Relaxed structures: PbSiGe2

The amount of Bi in PbSiGe2 was varied, by putting it in place of one Pb atom in cells of 32 and 16 atoms. In each cell the atoms and the lattice relaxed.

Bi substituting for Pb in PbSiGe2 (Pmn21), 12.5% Bi, relaxed in PBE:
32
Lattice="-8.4148 0.0022 -6.0405 8.4148 0.0022 -6.0405 0 -8.5585 -6.0374" pbc="T T T"
Si -2.101 -7.616 -15.124
Si 2.104 -7.629 -15.105
Ge -4.203 -7.692 -13.773
Ge -0.001 -7.705 -13.77
Ge 4.209 -7.705 -13.77
Ge -0.039 -3.012 -13.353
Pb -4.186 -5.456 -12.094
Pb 0.013 -5.485 -12.081
Pb 4.194 -5.485 -12.081
Si 0.011 -0.923 -12.109
Ge -2.096 -0.85 -10.76
Ge 2.104 -0.843 -10.756
Ge -6.311 -5.598 -10.381
Ge -2.097 -5.552 -10.351
Ge 6.304 -5.552 -10.351
Ge 2.104 -5.544 -10.337
Si -2.106 -7.618 -9.084
Si 2.104 -7.604 -9.065
Bi -6.311 -3.096 -9.058
Pb -2.091 -3.087 -9.088
Pb 2.104 -3.078 -9.072
Pb 6.298 -3.087 -9.088
Ge -0.005 -7.694 -7.732
Ge -4.168 -3.014 -7.313
Ge 0.001 -3.003 -7.332
Ge 4.206 -3.003 -7.332
Pb -0.022 -5.458 -6.053
Si -4.219 -0.925 -6.069
Si -0.011 -0.942 -6.063
Si 4.218 -0.942 -6.063
Ge -2.112 -0.852 -4.719
Ge 2.104 -0.806 -4.727

Bi substituting for Pb in PbSiGe2 (Pmn21), 25% Bi, relaxed in PBE:
16
Lattice="-4.2167 0.006 -6.0147 4.2167 0.006 -6.0147 0 -8.606 0.0084" pbc="T T T"
Ge -0.004 -7.74 -7.695
Ge -0.025 -3.019 -7.277
Pb 0.023 -5.505 -6.014
Pb 4.193 -5.505 -6.014
Si 0.018 -0.926 -6.04
Ge -2.108 -0.782 -4.737
Ge 2.108 -0.838 -4.687
Ge -2.108 -5.649 -4.31
Ge 2.108 -5.582 -4.265
Si -2.108 -7.683 -3.003
Si 2.108 -7.653 -3.014
Bi -2.108 -3.102 -3.032
Pb 2.108 -3.096 -3.038
Ge 0.004 -7.746 -1.68
Ge 0.025 -3.025 -1.262
Si -0.018 -0.932 -0.025
